Relaxed structures: ScCu2InO4

Biaxial strain was applied to ScCu2InO4 in the (001) plane. Positive strain is tensile. Indices refer to the conventional cell of the ordered crystal (C2/m). The atoms and the rest of the lattice relaxed, so that the only stress is the imposed one.

ScCu2InO4 (C2/m), -0.75% biaxial strain in the (001) plane, relaxed in PBEsol:
{"group": "C2/m", "cell": {"a": 11.473, "b": 3.229, "c": 5.699, "beta": 98.7}, "sites": [["Cu", "4i", 0.2489, 0.5, 0.7298], ["In", "2b", 0, 0.5, 0], ["O", "4i", 0.0897, 0.5, 0.6852], ["O", "4i", 0.0915, 0, 0.2025], ["Sc", "2c", 0, 0, 0.5]]}

ScCu2InO4 (C2/m), -1.5% biaxial strain in the (001) plane, relaxed in PBEsol:
{"group": "C2/m", "cell": {"a": 11.385, "b": 3.204, "c": 5.731, "beta": 97.65}, "sites": [["Cu", "4i", 0.249, 0.5, 0.7285], ["In", "2b", 0, 0.5, 0], ["O", "4i", 0.0895, 0.5, 0.6825], ["O", "4i", 0.0915, 0, 0.1997], ["Sc", "2c", 0, 0, 0.5]]}

ScCu2InO4 (C2/m), -2.25% biaxial strain in the (001) plane, relaxed in PBEsol:
{"group": "C2/m", "cell": {"a": 11.298, "b": 3.18, "c": 5.762, "beta": 96.56}, "sites": [["Cu", "4i", 0.2492, 0.5, 0.7274], ["In", "2b", 0, 0.5, 0], ["O", "4i", 0.0894, 0.5, 0.6797], ["O", "4i", 0.0915, 0, 0.1968], ["Sc", "2c", 0, 0, 0.5]]}

ScCu2InO4 (C2/m), -2.25% biaxial strain in the (001) plane, other dimensions held, relaxed in PBEsol:
{"group": "C2/m", "cell": {"a": 11.299, "b": 3.18, "c": 5.662, "beta": 99.37}, "sites": [["Cu", "4i", 0.2487, 0.5, 0.7245], ["In", "2b", 0, 0.5, 0], ["O", "4i", 0.0893, 0.5, 0.6882], ["O", "4i", 0.0912, 0, 0.2049], ["Sc", "2c", 0, 0, 0.5]]}
